Relaxed structures: CsAgF3

In CsAgF3, a fraction x of the Cs atoms was replaced by K. Every composition used one cell of 10 atoms with 2 of these sites, and the atoms and the lattice relaxed.

CsKAg2F6 (I422), relaxed in PBEsol (VASP):
{"group": "I422", "cell": {"a": 6.168, "c": 8.678}, "sites": [["Ag", "4d", 0, 0.5, 0.25], ["Cs", "2b", 0, 0, 0.5], ["F", "4c", 0, 0.5, 0], ["F", "8j", 0.2435, 0.2565, 0.25], ["K", "2a", 0, 0, 0]]}

KAgF3 (Pm-3m), unstable to distortion according to a learned potential, relaxed in r2SCAN (VASP):
{"group": "Pm-3m", "cell": {"a": 4.314}, "sites": [["Ag", "1a", 0, 0, 0], ["F", "3d", 0, 0, 0.5], ["K", "1b", 0.5, 0.5, 0.5]]}

KAgF3 (Pm-3m), unstable to distortion according to a learned potential, relaxed in LDA (CP2K):
{"group": "Pm-3m", "cell": {"a": 4.248}, "sites": [["Ag", "1b", 0.5, 0.5, 0.5], ["F", "3c", 0, 0.5, 0.5], ["K", "1a", 0, 0, 0]]}
